Relaxed structures: Nb3Al

In Nb3Al, one Nb atom in 24 was replaced by As or Rh. All runs used one cell of 32 atoms, in which the atoms and the lattice relaxed.

As substituting for Nb in Nb3Al (Pm-3n), 1 in 24, relaxed in r2SCAN:
{"group": "I-4m2", "cell": {"a": 10.38, "c": 10.333}, "sites": [["Al", "8i", 0, 0.2498, 0.376], ["Al", "8i", 0, 0.2569, 0.8707], ["As", "2a", 0, 0, 0], ["Nb", "2b", 0, 0, 0.5], ["Nb", "2c", 0, 0.5, 0.25], ["Nb", "2d", 0, 0.5, 0.75], ["Nb", "4e", 0, 0, 0.2525], ["Nb", "4f", 0, 0.5, 0.5022], ["Nb", "16j", 0.1254, 0.2525, 0.1272], ["Nb", "16j", 0.1274, 0.2482, 0.6266]]}

As substituting for Nb in Nb3Al (Pm-3n), 1 in 24, relaxed in PBEsol:
{"group": "I-4m2", "cell": {"a": 10.299, "c": 10.263}, "sites": [["Al", "8i", 0, 0.2496, 0.3759], ["Al", "8i", 0, 0.2564, 0.8713], ["As", "2a", 0, 0, 0], ["Nb", "2b", 0, 0, 0.5], ["Nb", "2c", 0, 0.5, 0.25], ["Nb", "2d", 0, 0.5, 0.75], ["Nb", "4e", 0, 0, 0.2521], ["Nb", "4f", 0, 0.5, 0.5019], ["Nb", "16j", 0.1253, 0.2523, 0.1268], ["Nb", "16j", 0.1266, 0.2484, 0.6266]]}

As substituting for Nb in Nb3Al (Pm-3n), 1 in 24, relaxed in r2SCAN+SOC:
{"group": "I-4m2", "cell": {"a": 10.382, "c": 10.331}, "sites": [["Al", "8i", 0, 0.2499, 0.3761], ["Al", "8i", 0, 0.2568, 0.8707], ["As", "2a", 0, 0, 0], ["Nb", "2b", 0, 0, 0.5], ["Nb", "2c", 0, 0.5, 0.25], ["Nb", "2d", 0, 0.5, 0.75], ["Nb", "4e", 0, 0, 0.2525], ["Nb", "4f", 0, 0.5, 0.5024], ["Nb", "16j", 0.1255, 0.2527, 0.1274], ["Nb", "16j", 0.1275, 0.2482, 0.6265]]}

As substituting for Nb in Nb3Al (Pm-3n), 1 in 24, relaxed in HSE06:
{"group": "I-4m2", "cell": {"a": 10.363, "c": 10.26}, "sites": [["Al", "8i", 0, 0.251, 0.3763], ["Al", "8i", 0, 0.2567, 0.8695], ["As", "2a", 0, 0, 0], ["Nb", "2b", 0, 0, 0.5], ["Nb", "2c", 0, 0.5, 0.25], ["Nb", "2d", 0, 0.5, 0.75], ["Nb", "4e", 0, 0, 0.2551], ["Nb", "4f", 0, 0.5, 0.5039], ["Nb", "16j", 0.1257, 0.2529, 0.1282], ["Nb", "16j", 0.1298, 0.2486, 0.6261]]}

As substituting for Nb in Nb3Al (Pm-3n), 1 in 24, relaxed in HISS:
{"group": "I-4m2", "cell": {"a": 10.372, "c": 10.235}, "sites": [["Al", "8i", 0, 0.2518, 0.3767], ["Al", "8i", 0, 0.2564, 0.8686], ["As", "2a", 0, 0, 0], ["Nb", "2b", 0, 0, 0.5], ["Nb", "2c", 0, 0.5, 0.25], ["Nb", "2d", 0, 0.5, 0.75], ["Nb", "4e", 0, 0, 0.2564], ["Nb", "4f", 0, 0.5, 0.5056], ["Nb", "16j", 0.1252, 0.2528, 0.1286], ["Nb", "16j", 0.1311, 0.249, 0.6259]]}

Rh substituting for Nb in Nb3Al (Pm-3n), 1 in 24, relaxed in r2SCAN:
{"group": "I-4m2", "cell": {"a": 10.314, "c": 10.359}, "sites": [["Al", "8i", 0, 0.2454, 0.874], ["Al", "8i", 0, 0.2506, 0.3763], ["Nb", "2b", 0, 0, 0.5], ["Nb", "2c", 0, 0.5, 0.25], ["Nb", "2d", 0, 0.5, 0.75], ["Nb", "4e", 0, 0, 0.2526], ["Nb", "4f", 0, 0.5, 0.5082], ["Nb", "16j", 0.1216, 0.2511, 0.1245], ["Nb", "16j", 0.1281, 0.2484, 0.6265], ["Rh", "2a", 0, 0, 0]]}

Rh substituting for Nb in Nb3Al (Pm-3n), 1 in 24, relaxed in PBEsol:
{"group": "I-4m2", "cell": {"a": 10.236, "c": 10.287}, "sites": [["Al", "8i", 0, 0.2461, 0.8746], ["Al", "8i", 0, 0.2502, 0.3757], ["Nb", "2b", 0, 0, 0.5], ["Nb", "2c", 0, 0.5, 0.25], ["Nb", "2d", 0, 0.5, 0.75], ["Nb", "4e", 0, 0, 0.2514], ["Nb", "4f", 0, 0.5, 0.5057], ["Nb", "16j", 0.1226, 0.2508, 0.1245], ["Nb", "16j", 0.1269, 0.2486, 0.6264], ["Rh", "2a", 0, 0, 0]]}

Rh substituting for Nb in Nb3Al (Pm-3n), 1 in 24, relaxed in r2SCAN+SOC:
{"group": "I-4m2", "cell": {"a": 10.314, "c": 10.359}, "sites": [["Al", "8i", 0, 0.2453, 0.8738], ["Al", "8i", 0, 0.2507, 0.3764], ["Nb", "2b", 0, 0, 0.5], ["Nb", "2c", 0, 0.5, 0.25], ["Nb", "2d", 0, 0.5, 0.75], ["Nb", "4e", 0, 0, 0.2529], ["Nb", "4f", 0, 0.5, 0.5088], ["Nb", "16j", 0.1214, 0.2512, 0.1245], ["Nb", "16j", 0.1283, 0.2484, 0.6264], ["Rh", "2a", 0, 0, 0]]}

Rh substituting for Nb in Nb3Al (Pm-3n), 1 in 24, relaxed in HSE06:
{"group": "I-4m2", "cell": {"a": 10.284, "c": 10.315}, "sites": [["Al", "8i", 0, 0.2441, 0.8731], ["Al", "8i", 0, 0.2514, 0.3771], ["Nb", "2b", 0, 0, 0.5], ["Nb", "2c", 0, 0.5, 0.25], ["Nb", "2d", 0, 0.5, 0.75], ["Nb", "4e", 0, 0, 0.2559], ["Nb", "4f", 0, 0.5, 0.512], ["Nb", "16j", 0.1199, 0.2514, 0.125], ["Nb", "16j", 0.1304, 0.2487, 0.6262], ["Rh", "2a", 0, 0, 0]]}

Rh substituting for Nb in Nb3Al (Pm-3n), 1 in 24, relaxed in HISS:
{"group": "I-4m2", "cell": {"a": 10.28, "c": 10.298}, "sites": [["Al", "8i", 0, 0.2433, 0.8722], ["Al", "8i", 0, 0.252, 0.3778], ["Nb", "2b", 0, 0, 0.5], ["Nb", "2c", 0, 0.5, 0.25], ["Nb", "2d", 0, 0.5, 0.75], ["Nb", "4e", 0, 0, 0.2577], ["Nb", "4f", 0, 0.5, 0.5134], ["Nb", "16j", 0.1187, 0.2513, 0.125], ["Nb", "16j", 0.132, 0.2491, 0.6262], ["Rh", "2a", 0, 0, 0]]}
